Relaxed structures: VCr7

Hydrostatic pressure was applied to VCr7. The atoms and the lattice relaxed at each pressure.

VCr7 (I4/mmm), relaxed in PBEsol:
{"group": "I4/mmm", "cell": {"a": 3.999, "c": 11.331}, "sites": [["Cr", "2b", 0, 0, 0.5], ["Cr", "4e", 0, 0, 0.2497], ["Cr", "8g", 0, 0.5, 0.1261], ["V", "2a", 0, 0, 0]]}

VCr7 (I4/mmm), relaxed in r2SCAN+rVV10:
{"group": "I4/mmm", "cell": {"a": 4.012, "c": 11.372}, "sites": [["Cr", "2b", 0, 0, 0.5], ["Cr", "4e", 0, 0, 0.2496], ["Cr", "8g", 0, 0.5, 0.1263], ["V", "2a", 0, 0, 0]]}

VCr7 (I4/mmm), relaxed in HISS:
{"group": "I4/mmm", "cell": {"a": 3.982, "c": 11.273}, "sites": [["Cr", "2b", 0, 0, 0.5], ["Cr", "4e", 0, 0, 0.249], ["Cr", "8g", 0, 0.5, 0.1268], ["V", "2a", 0, 0, 0]]}

VCr7 (I4/mmm), relaxed in HSE06:
{"group": "I4/mmm", "cell": {"a": 3.997, "c": 11.309}, "sites": [["Cr", "2b", 0, 0, 0.5], ["Cr", "4e", 0, 0, 0.2494], ["Cr", "8g", 0, 0.5, 0.1266], ["V", "2a", 0, 0, 0]]}

VCr7 (I4/mmm), at 2 GPa, relaxed in r2SCAN:
{"group": "I4/mmm", "cell": {"a": 4.011, "c": 11.37}, "sites": [["Cr", "2b", 0, 0, 0.5], ["Cr", "4e", 0, 0, 0.2497], ["Cr", "8g", 0, 0.5, 0.1263], ["V", "2a", 0, 0, 0]]}

VCr7 (I4/mmm), at 2 GPa, relaxed in PBEsol:
{"group": "I4/mmm", "cell": {"a": 3.99, "c": 11.303}, "sites": [["Cr", "2b", 0, 0, 0.5], ["Cr", "4e", 0, 0, 0.2498], ["Cr", "8g", 0, 0.5, 0.1261], ["V", "2a", 0, 0, 0]]}

VCr7 (I4/mmm), at 2 GPa, relaxed in r2SCAN+rVV10:
{"group": "I4/mmm", "cell": {"a": 4.002, "c": 11.344}, "sites": [["Cr", "2b", 0, 0, 0.5], ["Cr", "4e", 0, 0, 0.2497], ["Cr", "8g", 0, 0.5, 0.1263], ["V", "2a", 0, 0, 0]]}

VCr7 (I4/mmm), at 2 GPa, relaxed in HISS:
{"group": "I4/mmm", "cell": {"a": 3.973, "c": 11.248}, "sites": [["Cr", "2b", 0, 0, 0.5], ["Cr", "4e", 0, 0, 0.249], ["Cr", "8g", 0, 0.5, 0.1268], ["V", "2a", 0, 0, 0]]}

VCr7 (I4/mmm), at 2 GPa, relaxed in HSE06:
{"group": "I4/mmm", "cell": {"a": 3.988, "c": 11.283}, "sites": [["Cr", "2b", 0, 0, 0.5], ["Cr", "4e", 0, 0, 0.2494], ["Cr", "8g", 0, 0.5, 0.1266], ["V", "2a", 0, 0, 0]]}

VCr7 (I4/mmm), at 4 GPa, relaxed in r2SCAN:
{"group": "I4/mmm", "cell": {"a": 4.002, "c": 11.343}, "sites": [["Cr", "2b", 0, 0, 0.5], ["Cr", "4e", 0, 0, 0.2497], ["Cr", "8g", 0, 0.5, 0.1263], ["V", "2a", 0, 0, 0]]}

VCr7 (I4/mmm), at 4 GPa, relaxed in PBEsol:
{"group": "I4/mmm", "cell": {"a": 3.98, "c": 11.276}, "sites": [["Cr", "2b", 0, 0, 0.5], ["Cr", "4e", 0, 0, 0.2498], ["Cr", "8g", 0, 0.5, 0.1261], ["V", "2a", 0, 0, 0]]}

VCr7 (I4/mmm), at 4 GPa, relaxed in r2SCAN+rVV10:
{"group": "I4/mmm", "cell": {"a": 3.993, "c": 11.317}, "sites": [["Cr", "2b", 0, 0, 0.5], ["Cr", "4e", 0, 0, 0.2497], ["Cr", "8g", 0, 0.5, 0.1263], ["V", "2a", 0, 0, 0]]}

VCr7 (I4/mmm), at 4 GPa, relaxed in HISS:
{"group": "I4/mmm", "cell": {"a": 3.964, "c": 11.223}, "sites": [["Cr", "2b", 0, 0, 0.5], ["Cr", "4e", 0, 0, 0.2491], ["Cr", "8g", 0, 0.5, 0.1268], ["V", "2a", 0, 0, 0]]}

VCr7 (I4/mmm), at 4 GPa, relaxed in HSE06:
{"group": "I4/mmm", "cell": {"a": 3.979, "c": 11.257}, "sites": [["Cr", "2b", 0, 0, 0.5], ["Cr", "4e", 0, 0, 0.2494], ["Cr", "8g", 0, 0.5, 0.1266], ["V", "2a", 0, 0, 0]]}

VCr7 (I4/mmm), at 6 GPa, relaxed in r2SCAN:
{"group": "I4/mmm", "cell": {"a": 3.993, "c": 11.316}, "sites": [["Cr", "2b", 0, 0, 0.5], ["Cr", "4e", 0, 0, 0.2497], ["Cr", "8g", 0, 0.5, 0.1263], ["V", "2a", 0, 0, 0]]}

VCr7 (I4/mmm), at 6 GPa, relaxed in PBEsol:
{"group": "I4/mmm", "cell": {"a": 3.971, "c": 11.249}, "sites": [["Cr", "2b", 0, 0, 0.5], ["Cr", "4e", 0, 0, 0.2498], ["Cr", "8g", 0, 0.5, 0.1261], ["V", "2a", 0, 0, 0]]}

VCr7 (I4/mmm), at 6 GPa, relaxed in r2SCAN+rVV10:
{"group": "I4/mmm", "cell": {"a": 3.984, "c": 11.291}, "sites": [["Cr", "2b", 0, 0, 0.5], ["Cr", "4e", 0, 0, 0.2497], ["Cr", "8g", 0, 0.5, 0.1263], ["V", "2a", 0, 0, 0]]}

VCr7 (I4/mmm), at 6 GPa, relaxed in HISS:
{"group": "I4/mmm", "cell": {"a": 3.956, "c": 11.198}, "sites": [["Cr", "2b", 0, 0, 0.5], ["Cr", "4e", 0, 0, 0.2491], ["Cr", "8g", 0, 0.5, 0.1267], ["V", "2a", 0, 0, 0]]}

VCr7 (I4/mmm), at 6 GPa, relaxed in HSE06:
{"group": "I4/mmm", "cell": {"a": 3.97, "c": 11.233}, "sites": [["Cr", "2b", 0, 0, 0.5], ["Cr", "4e", 0, 0, 0.2494], ["Cr", "8g", 0, 0.5, 0.1265], ["V", "2a", 0, 0, 0]]}
